Relaxed structures: Be12Nb

One point defect at a time was put into Be12Nb: Be vacancy (14-fold site); Be vacancy (12-fold site); Nb-on-Be antisite (12-fold site). The perfect cell has 52 atoms. Its lattice was held, and the atoms relaxed.

A neutral Be vacancy (14-fold site) in Be12Nb (I4/mmm), 52-atom cell, relaxed in r2SCAN:
{"group": "Fmm2", "cell": {"a": 8.373, "b": 14.664, "c": 14.664}, "sites": [["Be", "4a", 0, 0, 0.176], ["Be", "4a", 0, 0, 0.3237], ["Be", "4a", 0, 0, 0.6813], ["Be", "8b", 0.25, 0.25, 0.0738], ["Be", "8b", 0.25, 0.25, 0.4259], ["Be", "8c", 0, 0.1417, 0.2497], ["Be", "8c", 0, 0.1467, 0.7495], ["Be", "8c", 0, 0.1755, 0.9996], ["Be", "8c", 0, 0.1761, 0.5002], ["Be", "8c", 0, 0.2492, 0.8587], ["Be", "8c", 0, 0.2497, 0.6407], ["Be", "8d", 0.2495, 0, 0.3903], ["Be", "8d", 0.2499, 0, 0.1109], ["Be", "16e", 0.1249, 0.1241, 0.6265], ["Be", "16e", 0.1252, 0.1255, 0.1245], ["Be", "16e", 0.1254, 0.125, 0.3749], ["Be", "16e", 0.1261, 0.125, 0.8739], ["Be", "16e", 0.2442, 0.0738, 0.2497], ["Be", "16e", 0.2498, 0.1083, 0.4995], ["Nb", "4a", 0, 0, 0.0001], ["Nb", "4a", 0, 0, 0.5005], ["Nb", "8b", 0.25, 0.25, 0.25]]}

A neutral Be vacancy (14-fold site) in Be12Nb (I4/mmm), 52-atom cell, relaxed in PBEsol:
{"group": "Fmm2", "cell": {"a": 8.351, "b": 14.596, "c": 14.596}, "sites": [["Be", "4a", 0, 0, 0.3178], ["Be", "4a", 0, 0, 0.6762], ["Be", "4a", 0, 0, 0.8242], ["Be", "8b", 0.25, 0.25, 0.0743], ["Be", "8b", 0.25, 0.25, 0.4261], ["Be", "8c", 0, 0.1422, 0.7503], ["Be", "8c", 0, 0.1469, 0.2506], ["Be", "8c", 0, 0.1753, 0.0004], ["Be", "8c", 0, 0.176, 0.4998], ["Be", "8c", 0, 0.2491, 0.1415], ["Be", "8c", 0, 0.2497, 0.3592], ["Be", "8d", 0.2492, 0, 0.6096], ["Be", "8d", 0.2499, 0, 0.8892], ["Be", "16e", 0.1249, 0.1241, 0.3735], ["Be", "16e", 0.1252, 0.1255, 0.8756], ["Be", "16e", 0.1254, 0.1251, 0.6251], ["Be", "16e", 0.1261, 0.1249, 0.1262], ["Be", "16e", 0.2444, 0.0739, 0.7503], ["Be", "16e", 0.2498, 0.1081, 0.5005], ["Nb", "4a", 0, 0, 0.4995], ["Nb", "4a", 0, 0, 0.9999], ["Nb", "8b", 0.25, 0.25, 0.25]]}

A neutral Be vacancy (12-fold site) in Be12Nb (I4/mmm), 52-atom cell, relaxed in r2SCAN:
{"group": "Fmm2", "cell": {"a": 8.373, "b": 14.664, "c": 14.664}, "sites": [["Be", "4a", 0, 0, 0.1062], ["Be", "4a", 0, 0, 0.3927], ["Be", "4a", 0, 0, 0.8933], ["Be", "8b", 0.25, 0.25, 0.141], ["Be", "8b", 0.25, 0.25, 0.358], ["Be", "8c", 0, 0.0737, 0.2481], ["Be", "8c", 0, 0.0743, 0.7532], ["Be", "8c", 0, 0.106, 0.0004], ["Be", "8c", 0, 0.1128, 0.4983], ["Be", "8c", 0, 0.2495, 0.926], ["Be", "8c", 0, 0.2498, 0.0737], ["Be", "8d", 0.2412, 0, 0.1779], ["Be", "8d", 0.2476, 0, 0.8249], ["Be", "16e", 0.123, 0.1231, 0.6251], ["Be", "16e", 0.1245, 0.1252, 0.374], ["Be", "16e", 0.1255, 0.1249, 0.8761], ["Be", "16e", 0.1272, 0.1241, 0.1239], ["Be", "16e", 0.2488, 0.1399, 0.7494], ["Be", "16e", 0.2495, 0.176, 0.5004], ["Nb", "8c", 0, 0.2487, 0.7492], ["Nb", "8d", 0.2401, 0, 0.5008]]}

A neutral Be vacancy (12-fold site) in Be12Nb (I4/mmm), 52-atom cell, relaxed in PBEsol:
{"group": "Fmm2", "cell": {"a": 8.351, "b": 14.596, "c": 14.596}, "sites": [["Be", "4a", 0, 0, 0.1074], ["Be", "4a", 0, 0, 0.3937], ["Be", "4a", 0, 0, 0.6065], ["Be", "8b", 0.25, 0.25, 0.1423], ["Be", "8b", 0.25, 0.25, 0.3587], ["Be", "8c", 0, 0.0738, 0.2519], ["Be", "8c", 0, 0.0743, 0.7468], ["Be", "8c", 0, 0.1062, 0.4996], ["Be", "8c", 0, 0.1125, 0.0017], ["Be", "8c", 0, 0.2496, 0.5742], ["Be", "8c", 0, 0.25, 0.4261], ["Be", "8d", 0.2409, 0, 0.3221], ["Be", "8d", 0.2473, 0, 0.675], ["Be", "16e", 0.1231, 0.1229, 0.8747], ["Be", "16e", 0.1245, 0.1252, 0.126], ["Be", "16e", 0.1254, 0.125, 0.6239], ["Be", "16e", 0.1272, 0.1242, 0.3761], ["Be", "16e", 0.2489, 0.1401, 0.7506], ["Be", "16e", 0.2494, 0.1759, 0.9996], ["Nb", "8c", 0, 0.2486, 0.7509], ["Nb", "8d", 0.2403, 0, 0.9993]]}

A neutral Nb-on-Be antisite (12-fold site) in Be12Nb (I4/mmm), 52-atom cell, relaxed in r2SCAN:
{"group": "Fmm2", "cell": {"a": 8.373, "b": 14.664, "c": 14.664}, "sites": [["Be", "4a", 0, 0, 0.1055], ["Be", "4a", 0, 0, 0.405], ["Be", "4a", 0, 0, 0.8943], ["Be", "8b", 0.25, 0.25, 0.1436], ["Be", "8b", 0.25, 0.25, 0.3577], ["Be", "8c", 0, 0.0728, 0.2481], ["Be", "8c", 0, 0.076, 0.7544], ["Be", "8c", 0, 0.1108, 0.0004], ["Be", "8c", 0, 0.1205, 0.4969], ["Be", "8c", 0, 0.2442, 0.0726], ["Be", "8c", 0, 0.2495, 0.9259], ["Be", "8d", 0.2289, 0, 0.1789], ["Be", "8d", 0.2468, 0, 0.3242], ["Be", "16e", 0.1243, 0.1253, 0.3735], ["Be", "16e", 0.1251, 0.1381, 0.6255], ["Be", "16e", 0.1255, 0.1257, 0.8747], ["Be", "16e", 0.1255, 0.1253, 0.124], ["Be", "16e", 0.2424, 0.1767, 0.9991], ["Be", "16e", 0.2495, 0.1413, 0.7503], ["Nb", "4a", 0, 0, 0.603], ["Nb", "8c", 0, 0.248, 0.2505], ["Nb", "8d", 0.2443, 0, 0.9987]]}

A neutral Nb-on-Be antisite (12-fold site) in Be12Nb (I4/mmm), 52-atom cell, relaxed in PBEsol:
{"group": "Fmm2", "cell": {"a": 8.351, "b": 14.596, "c": 14.596}, "sites": [["Be", "4a", 0, 0, 0.0948], ["Be", "4a", 0, 0, 0.3944], ["Be", "4a", 0, 0, 0.606], ["Be", "8b", 0.25, 0.25, 0.1426], ["Be", "8b", 0.25, 0.25, 0.356], ["Be", "8c", 0, 0.0729, 0.2519], ["Be", "8c", 0, 0.076, 0.7462], ["Be", "8c", 0, 0.1106, 0.4997], ["Be", "8c", 0, 0.121, 0.0032], ["Be", "8c", 0, 0.2442, 0.4272], ["Be", "8c", 0, 0.2494, 0.5742], ["Be", "8d", 0.2297, 0, 0.3212], ["Be", "8d", 0.246, 0, 0.1756], ["Be", "16e", 0.1243, 0.1254, 0.1265], ["Be", "16e", 0.1251, 0.138, 0.8741], ["Be", "16e", 0.1254, 0.1254, 0.3759], ["Be", "16e", 0.1255, 0.1256, 0.6255], ["Be", "16e", 0.242, 0.1766, 0.5009], ["Be", "16e", 0.25, 0.1417, 0.7496], ["Nb", "4a", 0, 0, 0.898], ["Nb", "8c", 0, 0.2481, 0.2494], ["Nb", "8d", 0.2444, 0, 0.5014]]}
